Relaxed structures: Ba2Au3Sn4As

One point defect at a time was put into Ba2Au3Sn4As: As-on-Sn antisite (site 3 of 3); Ba vacancy. The perfect cell has 30 atoms. Its lattice was held, and the atoms relaxed.

A neutral As-on-Sn antisite (site 3 of 3) in Ba2Au3Sn4As (P-4m2), 30-atom cell, relaxed in r2SCAN:
30
Lattice="4.9688 4.9688 0 0 0 10.8118 9.9375 -4.9688 0" pbc="T T T"
Au 9.94 -4.922 0.026
As 7.453 -2.484 0.002
Au 4.967 -0.047 0.026
Au 9.938 0 -0.001
Sn 2.484 0 1.277
Sn 7.468 0.029 1.312
Sn 12.407 -0.029 1.312
Ba 4.993 -2.468 2.599
Ba 9.913 -2.5 2.599
Ba 4.969 2.484 2.566
Au 2.484 0 4.025
Au 7.448 0.024 4.057
Au 12.428 -0.024 4.057
Sn 7.453 -2.484 5.403
Sn 4.96 0.015 5.412
Sn 9.938 0 5.42
Sn 2.488 2.471 5.426
Sn 7.45 2.498 5.426
Sn 4.978 4.953 5.412
Au 4.982 -2.473 6.765
Au 9.925 -2.496 6.765
Au 4.969 2.484 6.836
Ba 2.484 0 8.25
Ba 7.407 0.03 8.223
Ba 12.468 -0.03 8.223
Sn 9.945 -2.458 9.502
As 4.969 2.484 9.511
Sn 9.93 2.458 9.502
As 2.606 2.501 10.716
As 7.331 2.468 10.716

A neutral As-on-Sn antisite (site 3 of 3) in Ba2Au3Sn4As (P-4m2), 30-atom cell, relaxed in PBEsol:
30
Lattice="4.9127 4.9127 0 0 0 10.7258 9.8254 -4.9127 0" pbc="T T T"
As 7.369 -2.456 0.012
Sn 2.456 0 1.282
Sn 7.379 0.028 1.31
Sn 12.272 -0.028 1.31
Ba 9.805 -2.478 2.572
Ba 4.933 -2.435 2.572
Ba 4.913 2.456 2.562
Au 2.456 0 3.994
Au 7.363 0.024 4.016
Au 12.288 -0.024 4.016
Sn 7.369 -2.456 5.354
Sn 4.907 0.019 5.377
Sn 9.825 0 5.372
Sn 2.463 2.445 5.388
Sn 7.362 2.468 5.388
Sn 4.918 4.894 5.377
Au 9.811 -2.465 6.72
Au 4.927 -2.447 6.72
Au 4.913 2.456 6.818
Ba 2.456 0 8.174
Ba 7.34 0.026 8.157
Ba 12.311 -0.026 8.157
Sn 9.83 -2.454 9.423
As 4.913 2.456 9.421
Sn 9.821 2.454 9.423
As 2.555 2.463 10.633
As 7.271 2.45 10.633
Au 4.91 0.019 10.717
Au 9.825 0 10.723
Au 4.915 4.894 10.717

A neutral Ba vacancy in Ba2Au3Sn4As (P-4m2), 30-atom cell, relaxed in r2SCAN:
29
Lattice="4.9688 4.9688 0 0 0 10.8118 9.9375 -4.9688 0" pbc="T T T"
As 7.453 -2.484 0.003
As 2.469 2.465 -0.001
As 7.468 2.503 -0.001
Au 9.938 0 0.052
Sn 12.504 -0.06 1.348
Sn 7.371 0.06 1.348
Sn 2.484 0 1.384
Ba 9.933 -2.472 2.626
Ba 9.942 2.472 2.626
Au 7.498 -0.051 4.069
Au 2.484 0 4.102
Au 12.377 0.051 4.069
Sn 4.986 0.051 5.337
Sn 2.544 2.507 5.327
Sn 7.394 2.462 5.327
Sn 4.951 4.918 5.337
Sn 9.938 0 5.444
Sn 7.453 -2.484 5.453
Au 9.99 -2.523 6.74
Au 4.917 -2.446 6.74
Au 4.969 2.484 6.797
Ba 2.484 0 8.149
Ba 7.433 0.005 8.201
Ba 12.442 -0.005 8.201
Sn 9.956 -2.467 9.483
Sn 4.969 2.484 9.526
Sn 9.919 2.467 9.483
Au 0.033 0.013 10.79
Au 4.936 -0.013 10.79

A neutral Ba vacancy in Ba2Au3Sn4As (P-4m2), 30-atom cell, relaxed in PBEsol:
29
Lattice="4.9127 4.9127 0 0 0 10.7258 9.8254 -4.9127 0" pbc="T T T"
As 7.369 -2.456 0.013
Au 9.825 0 0.058
Sn 12.363 -0.062 1.337
Sn 7.288 0.062 1.337
Sn 2.456 0 1.383
Ba 9.82 -2.444 2.607
Ba 9.831 2.444 2.607
Au 7.415 -0.054 4.024
Au 12.236 0.054 4.024
Au 2.456 0 4.065
Sn 4.932 0.04 5.301
Sn 7.321 2.432 5.291
Sn 2.504 2.481 5.291
Sn 4.894 4.872 5.301
Sn 7.369 -2.456 5.416
Sn 9.825 0 5.404
Au 9.873 -2.492 6.694
Au 4.865 -2.421 6.694
Au 4.913 2.456 6.744
Ba 2.456 0 8.085
Ba 7.348 0.009 8.139
Ba 12.303 -0.009 8.139
Sn 9.833 -2.431 9.396
Sn 9.818 2.431 9.396
Sn 4.913 2.456 9.441
Au 0.036 0.018 10.697
Au 4.877 -0.018 10.697
As 2.433 2.424 10.719
As 7.393 2.489 10.719
